Relaxed structures: WS2

The crystal structure of WS2 was changed from trigonal prismatic (2H) to octahedral (1T) or R3m. The composition was held, and the atoms and the lattice relaxed within each structure's symmetry.

WS2 (P-3m1), unstable to distortion according to a learned potential, relaxed in LDA (ABINIT):
{"group": "P-3m1", "cell": {"a": 3.149, "c": 5.901}, "sites": [["S", "2d", "1/3", "2/3", 0.2654], ["W", "1a", 0, 0, 0]]}
